Crystal record: Ga2Sb4P5As (P3m1)

This crystal was built from Ga2Al4P5As (P3m1; itself made from AlP by substitution) by replacing Al by Sb.

VASP relaxed the cell in PBEsol, with PBE PAW potentials (P, Ga_d, As, Sb), a 450 eV cutoff, Gaussian smearing of 0.1 eV. A copy was also relaxed with the machine-learned potential PET-OMAD-S and r2SCAN (VASP).

Computing times, on virtual CPUs of a shared AMD EPYC server
Method | k-points | One run
PBEsol (VASP) | 7×7×1 | 2.4 min on 1 CPU
r2SCAN (VASP) | 7×7×1 | 4.5 min on 1 CPU
MGGAC (VASP) | 7×7×1 | 6.4 min on 1 CPU
HSE06 (VASP) | 4×4×1 | 3.4 min on 12 CPUs
PET-OMAD-S | n/a | under 1 s on 1 CPU
One run is the wall time to compute the 12-atom cell from scratch, at fixed geometry with those k-points, plus any analysis of its bands, orbitals and charges, which differs between methods.

An atom moved by 0.9 Å as the cell relaxed, so its bonds may not be those that it was built with. The cell's proportions changed by 37% as it relaxed. A machine-learned potential finds that this structure, once disturbed, distorts and gains at least 73 meV per atom. The formation energy's elemental references include orthorhombic P.

The crystal is trigonal (P3m1). Its primitive cell in extended XYZ format, in Å:
12
Lattice="1.9013 -3.2932 0 1.9013 3.2932 0 0 0 25.5438" pbc="T T T"
Sb 1.901 1.098 3.571
Sb 1.901 -1.098 8.316
Sb 0 0 13.21
Sb 1.901 -1.098 21.373
P 1.901 1.098 0.388
P 1.901 -1.098 4.985
P 0 0 9.721
P 1.901 -1.098 18.007
P 0 0 22.785
Ga 0 0 25.221
Ga 1.901 1.098 17.345
As 1.901 1.098 14.728

At 0 K, PET-OMAD-S finds a vibration that is very soft or unstable. In PBEsol it is unstable against its elements.

Property | Method and value
Formation energy (eV/atom) | PBEsol gives 0.118, PET-OMAD-S gives 0.090, r2SCAN gives 0.045
Volume per atom (Å³) | PBEsol gives 26.66, PET-OMAD-S gives 28.14, r2SCAN gives 30.18

It has no band gap in PBEsol. LMBJ in the program VASP has no result, as it failed a test of convergence. The hybrid B1WC in the program VASP has no result, as it ends with partly filled bands, in which exact exchange at long range can trap a run.